Relaxed structures: Fe6Co3PdNi2

One point defect at a time was put into Fe6Co3PdNi2: Pd-on-Fe antisite (next to 4 Co, 4 Fe, 2 Ni and 2 Pd); Ni-on-Fe antisite (next to 4 Co, 4 Fe and 4 Ni); Co vacancy (next to 8 Fe, 3 Ni and 1 Pd). The perfect cell has 24 atoms. Its lattice was held, and the atoms relaxed.

A neutral Pd-on-Fe antisite (next to 4 Co, 4 Fe, 2 Ni and 2 Pd) in Fe6Co3PdNi2 (Cmmm), 24-atom cell, spin-polarized, relaxed in PBEsol:
24
Lattice="5.1029 0 3.4479 -5.1029 0 3.4479 2.5514 -7.6583 0" pbc="T T T"
Co 2.551 -7.64 1.644
Co -0.006 -5.057 1.705
Ni 2.548 -5.085 1.714
Ni 0.019 -2.586 1.699
Pd 5.086 -7.639 1.788
Co 2.547 -2.613 1.762
Fe -1.267 -6.31 3.448
Fe 1.29 -6.322 3.448
Fe 3.733 -6.314 3.448
Fe 6.432 -6.288 3.448
Fe 1.263 -3.865 3.448
Fe -3.817 -3.807 3.448
Fe -1.268 -3.828 3.448
Fe 3.814 -3.841 3.448
Fe 1.244 -1.383 3.448
Fe 3.874 -1.371 3.448
Fe -3.835 -1.333 3.448
Pd -1.233 -1.313 3.448
Pd 5.086 -7.639 5.107
Co 2.547 -2.613 5.134
Co -0.006 -5.057 5.191
Ni 2.548 -5.085 5.182
Ni 0.019 -2.586 5.197
Co 2.551 -7.64 5.252

A neutral Ni-on-Fe antisite (next to 4 Co, 4 Fe and 4 Ni) in Fe6Co3PdNi2 (Cmmm), 24-atom cell, spin-polarized, relaxed in PBEsol:
{"group": "C2/m", "cell": {"a": 10.206, "b": 6.896, "c": 8.072, "beta": 108.43}, "sites": [["Co", "4g", 0, 0.2462, 0], ["Co", "8j", 0.1645, 0.2508, 0.6594], ["Fe", "2d", 0, 0.5, 0.5], ["Fe", "4i", 0.0776, 0.5, 0.8242], ["Fe", "4i", 0.0778, 0, 0.8211], ["Fe", "4i", 0.1635, 0.5, 0.1757], ["Fe", "4i", 0.1658, 0, 0.1757], ["Fe", "4i", 0.2474, 0, 0.5002], ["Ni", "2c", 0, 0, 0.5], ["Ni", "8j", 0.0831, 0.2488, 0.3373], ["Pd", "4e", 0.25, 0.25, 0]]}

A neutral Co vacancy (next to 8 Fe, 3 Ni and 1 Pd) in Fe6Co3PdNi2 (Cmmm), 24-atom cell, spin-polarized, relaxed in PBEsol:
23
Lattice="5.1029 0 3.4479 -5.1029 0 3.4479 2.5514 -7.6583 0" pbc="T T T"
Fe 1.293 -3.811 0.065
Ni 2.555 -5.103 1.724
Co -0.007 -5.048 1.724
Ni -0.052 -2.566 1.724
Pd -2.545 -0.019 1.724
Co -0.001 -0.005 1.724
Pd 2.545 -0.015 1.724
Fe -1.311 -6.31 3.431
Fe 6.414 -6.309 3.442
Fe 1.293 -3.811 3.383
Fe 3.819 -3.817 3.391
Fe 1.237 -1.353 3.417
Fe 3.856 -1.361 3.405
Fe 1.311 -6.309 3.454
Fe 3.792 -6.31 3.465
Fe -1.284 -3.817 3.505
Fe -3.866 -1.353 3.478
Fe -1.247 -1.361 3.491
Co 0.009 -5.057 5.172
Ni 2.55 -5.06 5.172
Ni 0.051 -2.576 5.172
Co 2.552 -2.606 5.172
Co 0 -0.005 5.172
